Computed properties of In2Al4AsSb5 (P3m1)

In2Al4AsSb5 was built from Ga2Al4AsSb5 (P3m1; itself made from AlSb by substitution) by replacing Ga by In.

Our DFT code relaxed the cell in r2SCAN, with our DFT code's soft PAW datasets, plane waves to 500 eV, Gaussian smearing of 0.02 eV. A copy was also relaxed with the hybrid HSE06 (our DFT code) and PBEsol (our DFT code).

Computing times, on virtual CPUs of a shared AMD EPYC server
Method | k-points | One run
r2SCAN (our DFT code) | 7×7×1 | 50 s on 1 CPU
r2SCAN (VASP) | 7×7×1 | not given
PBEsol (our DFT code) | 7×7×1 | 36 s on 1 CPU
r2SCAN+SOC (our DFT code) | 7×7×1 | 61 s on 2 CPUs
mBEEF (VASP) | 7×7×1 | not given
HSE06 (our DFT code) | 4×4×1 | 96 s on 1 CPU
Hartree-Fock (our DFT code) | 4×4×1 | 1.8 min on 2 CPUs
One run is the wall time to compute the 12-atom cell from scratch, at fixed geometry with those k-points, plus any analysis of its bands, orbitals and charges, which differs between methods. Semilocal runs correct the energies, forces and stresses of HSE06 (our DFT code) and Hartree-Fock (our DFT code) for a coarse k-mesh, and a single run's time leaves them out.

Spin-orbit coupling is left out of the properties listed below, though the crystal holds Sb. The HSE06 k-mesh is coarse, which can put its gap about 0.1 eV off.

Band gap (eV): r2SCAN gives 0.19, HSE06 gives 0.46, PBEsol gives 0.00
Formation energy (eV/atom): r2SCAN gives −0.271, HSE06 gives −0.276, PBEsol gives −0.114
Volume per atom (Å³): r2SCAN gives 30.13, HSE06 gives 30.04, PBEsol gives 29.80
Bulk modulus (GPa): PBEsol gives 51

The r2SCAN gap is so narrow that the bands may be crossed or inverted. Hartree-Fock typically makes a semiconductor's gap 5.9 eV too wide. Hartree-Fock in our DFT code disagrees on the band gap, giving 5.41 eV. BLYP in the program VASP disagrees on the volume per atom, giving 32.82 Å³.

At 0 K, r2SCAN finds no imaginary vibration at the zone centre.

data_In2Al4AsSb5
_symmetry_space_group_name_H-M 'P3m1'
_symmetry_Int_Tables_number 156
_cell_length_a 4.398
_cell_length_b 4.398
_cell_length_c 21.585
_cell_angle_alpha 90
_cell_angle_beta 90
_cell_angle_gamma 120
loop_
_atom_site_label
_atom_site_fract_x
_atom_site_fract_y
_atom_site_fract_z
Al1 0 0 0.0012
Al2 0.3333 0.6667 0.1659
Al3 0 0 0.5102
Al4 0.3333 0.6667 0.6564
In1 0.6667 0.3333 0.3368
In2 0.6667 0.3333 0.8276
As1 0.3333 0.6667 0.5418
Sb1 0.3333 0.6667 0.0418
Sb2 0.6667 0.3333 0.2061
Sb3 0 0 0.3872
Sb4 0.6667 0.3333 0.6969
Sb5 0 0 0.8781